Crystal record: BaCrSTe (Pmm2)

The starting structure is that of BaNiS2 (P4/nmm), with Ni replaced by Cr and half of the S replaced by Te in one ordered arrangement.

The geometry is from PBEsol (GPAW, 600 eV cutoff) under symmetry constraints. Values from the machine-learned potential PET-OMat-S follow a separate relaxation.

Computing times, on virtual CPUs of a shared server
Method | k-points | One run
PBEsol (GPAW) | 8×9×4 | 3.3 min on 8 CPUs
r2SCAN (VASP) | 8×9×4 | not given
PET-OMat-S | n/a | under 1 s on 1 CPU
One run is the wall time to compute the 8-atom cell from scratch, at fixed geometry with those k-points, plus any analysis of its bands, orbitals and charges, which differs between methods.

A machine-learned potential finds that this structure, once disturbed, distorts and gains at least 33 meV per atom. The density of states is a broadened average over interpolated bands, and can be 20% or more from the value at the Fermi level itself. The formation energy's elemental references include the S8 molecule. The spins were started parallel, and another order may lie lower.

The crystal is orthorhombic (Pmm2). Its primitive cell in extended XYZ format, in Å:
8
Lattice="5.1374 0 0 0 4.4749 0 0 0 9.6656" pbc="T T T"
S 2.569 2.237 5.309
S 0 2.237 8.184
Cr 2.569 0 4.104
Cr 0 2.237 5.879
Te 0 0 4.487
Te 2.569 0 1.395
Ba 0 2.237 1.614
Ba 2.569 0 7.69

At 0 K, PET-OMat-S finds it unstable, with imaginary vibration at the zone centre (down to 76i cm⁻¹).

Property | PBEsol | PET-OMat-S
Formation energy (eV/atom) | n/a | −0.994
Spin moment per atom (μB) | 1.00 | n/a
Volume per atom (Å³) | 27.78 | 29.47
Density of states at E_F (states/eV per atom) | 0.30 | n/a

It has no band gap in PBEsol, and the states at the Fermi level are mainly Cr d.